Relaxed structures: Ti3Mo4

Films of Ti3Mo4 with (110) faces were cut to different thicknesses. Each has the bulk's composition, and bare surfaces. Indices refer to the conventional cell of the ordered crystal (C2/m). On the cubic axes of the simpler crystal in which Ti and Mo aren't told apart, (110) is of the type {431}. The in-plane lattice was held at the bulk's, and all atoms relaxed.

The (110) surface of Ti3Mo4 (C2/m), 4.2 Å film, relaxed in PBE (GPAW):
7
Lattice="2.8122 -0.0002 0 -0.6829 9.3449 0 0 0 16.6234" pbc="T T F"
Mo 1.9 1.296 6.898
Mo 0.043 3.672 7.262
Ti 1.072 6.259 7.548
Ti 2.129 8.836 8.312
Ti 1.058 2.069 9.075
Mo 2.087 4.656 9.362
Mo 0.23 7.032 9.726

The (110) surface of Ti3Mo4 (C2/m), 8.5 Å film, relaxed in PBE (GPAW):
14
Lattice="2.8122 -0.0002 0 -0.6829 9.3449 0 0 0 20.8648" pbc="T T F"
Mo 1.993 1.462 6.678
Mo 0.009 3.783 7.177
Ti 0.947 6.286 7.684
Ti 2.105 8.927 8.37
Ti 1.079 2.029 8.952
Mo 2.044 4.532 9.485
Mo 0.194 7.046 10.041
Mo 1.936 0.266 10.824
Mo 0.086 2.779 11.379
Ti 1.05 5.282 11.913
Ti 2.153 7.729 12.495
Ti 1.182 1.025 13.181
Mo 2.121 3.529 13.688
Mo 0.136 5.849 14.186

The (110) surface of Ti3Mo4 (C2/m), 12.7 Å film, relaxed in PBE (GPAW):
21
Lattice="2.8122 -0.0002 0 -0.6829 9.3449 0 0 0 25.1062" pbc="T T F"
Mo 2.002 1.524 6.663
Mo 0.016 3.823 7.19
Ti 0.949 6.288 7.676
Ti 2.104 8.937 8.334
Ti 1.074 2.054 8.951
Mo 2.044 4.567 9.525
Mo 0.185 7.052 10.061
Mo 1.912 0.256 10.744
Mo 0.051 2.807 11.372
Ti 1.035 5.316 11.964
Ti 2.129 7.82 12.553
Ti 1.094 0.979 13.142
Mo 2.078 3.488 13.734
Mo 0.217 6.039 14.362
Mo 1.262 8.587 15.045
Mo 0.085 1.728 15.581
Ti 1.055 4.241 16.155
Ti 2.155 6.703 16.773
Ti 1.181 0.007 17.43
Mo 2.114 2.471 17.916
Mo 0.127 4.771 18.443
